Relaxed structures: NbMoCr2C2

One point defect at a time was put into NbMoCr2C2: Cr vacancy (site 2 of 2); H interstitial. The perfect cell has 24 atoms. Its lattice was held, and the atoms relaxed.

A neutral Cr vacancy (site 2 of 2) in NbMoCr2C2 (P4mm), 24-atom cell, relaxed in r2SCAN (VASP):
{"group": "I4mm", "cell": {"a": 6.151, "c": 14.218}, "sites": [["C", "2a", 0, 0, 0.1736], ["C", "2a", 0, 0, 0.6787], ["C", "4b", 0, 0.5, 0.1715], ["C", "8c", 0.2496, 0.2496, 0.3273], ["Cr", "2a", 0, 0, 0.0383], ["Cr", "4b", 0, 0.5, 0.0333], ["Cr", "8c", 0.2462, 0.2462, 0.9619], ["Mo", "2a", 0, 0, 0.3216], ["Mo", "2a", 0, 0, 0.834], ["Mo", "4b", 0, 0.5, 0.3264], ["Nb", "8c", 0.2447, 0.2447, 0.6744]]}

A neutral Cr vacancy (site 2 of 2) in NbMoCr2C2 (P4mm), 24-atom cell, relaxed in PBEsol (VASP):
{"group": "I4mm", "cell": {"a": 6.113, "c": 14.142}, "sites": [["C", "2a", 0, 0, 0.173], ["C", "2a", 0, 0, 0.6787], ["C", "4b", 0, 0.5, 0.1718], ["C", "8c", 0.2496, 0.2496, 0.3276], ["Cr", "2a", 0, 0, 0.0384], ["Cr", "4b", 0, 0.5, 0.034], ["Cr", "8c", 0.2493, 0.2493, 0.9617], ["Mo", "2a", 0, 0, 0.3208], ["Mo", "2a", 0, 0, 0.8338], ["Mo", "4b", 0, 0.5, 0.3258], ["Nb", "8c", 0.2449, 0.2449, 0.6744]]}

A neutral H interstitial in NbMoCr2C2 (P4mm), 24-atom cell, relaxed in r2SCAN (VASP):
{"group": "Imm2", "cell": {"a": 6.151, "b": 6.151, "c": 14.218}, "sites": [["C", "4c", 0.249, 0, 0.814], ["C", "4c", 0.2492, 0, 0.3139], ["C", "4d", 0, 0.25, 0.6645], ["C", "4d", 0, 0.2501, 0.1646], ["Cr", "4c", 0.2326, 0, 0.9485], ["Cr", "4c", 0.2476, 0, 0.45], ["Cr", "4d", 0, 0.236, 0.5263], ["Cr", "4d", 0, 0.2495, 0.0258], ["H", "2b", 0, 0.5, 0.4871], ["Mo", "4d", 0, 0.2515, 0.3151], ["Mo", "4d", 0, 0.2541, 0.8173], ["Nb", "4c", 0.2496, 0, 0.161], ["Nb", "4c", 0.2498, 0.5, 0.1611]]}

A neutral H interstitial in NbMoCr2C2 (P4mm), 24-atom cell, relaxed in PBEsol (VASP):
{"group": "Imm2", "cell": {"a": 6.113, "b": 6.113, "c": 14.142}, "sites": [["C", "4c", 0.2469, 0.5, 0.8144], ["C", "4c", 0.2474, 0.5, 0.3143], ["C", "4d", 0, 0.2498, 0.1645], ["C", "4d", 0, 0.2501, 0.6643], ["Cr", "4c", 0.2313, 0.5, 0.948], ["Cr", "4c", 0.2474, 0.5, 0.4496], ["Cr", "4d", 0, 0.2489, 0.0264], ["Cr", "4d", 0, 0.2624, 0.5273], ["H", "2a", 0, 0, 0.485], ["Mo", "4d", 0, 0.2444, 0.8158], ["Mo", "4d", 0, 0.2464, 0.3154], ["Nb", "4c", 0.2491, 0.5, 0.1614], ["Nb", "4c", 0.2496, 0, 0.1619]]}
